Relaxed structures: AlP

One point defect at a time was put into AlP: Al vacancy; P-on-Al antisite; H interstitial. The perfect cell has 54 atoms. Its lattice was held, and the atoms relaxed.

A neutral Al vacancy in AlP (F-43m), 54-atom cell, spin-polarized, relaxed in PBEsol (GPAW):
{"group": "F-43m", "cell": {"a": 16.43}, "sites": [["Al", "16e", 0.0833, 0.0833, 0.5833], ["Al", "16e", 0.0834, 0.0834, 0.9166], ["Al", "24g", 0.0831, 0.25, 0.75], ["Al", "48h", 0.0849, 0.0849, 0.2501], ["P", "4b", 0, 0, 0.5], ["P", "16e", 0.1667, 0.1667, 0.8333], ["P", "16e", 0.1688, 0.1688, 0.1688], ["P", "24f", 0, 0, 0.1667], ["P", "48h", 0.0001, 0.1666, 0.6666]]}

A neutral P-on-Al antisite in AlP (F-43m), 54-atom cell, relaxed in PBEsol (GPAW):
{"group": "F-43m", "cell": {"a": 16.43}, "sites": [["Al", "16e", 0.1666, 0.1666, 0.6666], ["Al", "16e", 0.1668, 0.1668, 0.3332], ["Al", "24f", 0, 0, 0.3336], ["Al", "48h", 0.0011, 0.1668, 0.1668], ["P", "4a", 0, 0, 0], ["P", "4c", 0.25, 0.25, 0.25], ["P", "16e", 0.0821, 0.0821, 0.9179], ["P", "16e", 0.0834, 0.0834, 0.5834], ["P", "24g", 0.0835, 0.25, 0.75], ["P", "48h", 0.0833, 0.2502, 0.0833]]}

A neutral H interstitial in AlP (F-43m), 54-atom cell, relaxed in PBEsol (GPAW):
{"group": "R3m", "cell": {"a": 11.618, "c": 28.458}, "sites": [["Al", "3a", 0, 0, 0.3306], ["Al", "3a", 0, 0, 0.6403], ["Al", "3a", 0, 0, 0.9973], ["Al", "9b", 0.11, 0.555, 0.5529], ["Al", "9b", 0.1106, 0.5553, 0.2187], ["Al", "9b", 0.111, 0.222, 0.2189], ["Al", "9b", 0.2181, 0.4362, 0.4433], ["Al", "9b", 0.2219, 0.1109, 0.1083], ["Al", "9b", 0.2221, 0.111, 0.4416], ["Al", "18c", 0.0028, 0.3356, 0.9972], ["H", "3a", 0, 0, 0.7075], ["P", "3a", 0, 0, 0.0805], ["P", "3a", 0, 0, 0.4138], ["P", "3a", 0, 0, 0.7586], ["P", "9b", 0.1041, 0.5521, 0.3019], ["P", "9b", 0.1106, 0.2213, 0.3022], ["P", "9b", 0.1111, 0.2222, 0.9695], ["P", "9b", 0.2217, 0.1108, 0.8591], ["P", "9b", 0.2222, 0.4444, 0.1916], ["P", "9b", 0.2222, 0.1111, 0.1915], ["P", "18c", 0.0002, 0.3329, 0.0804]]}
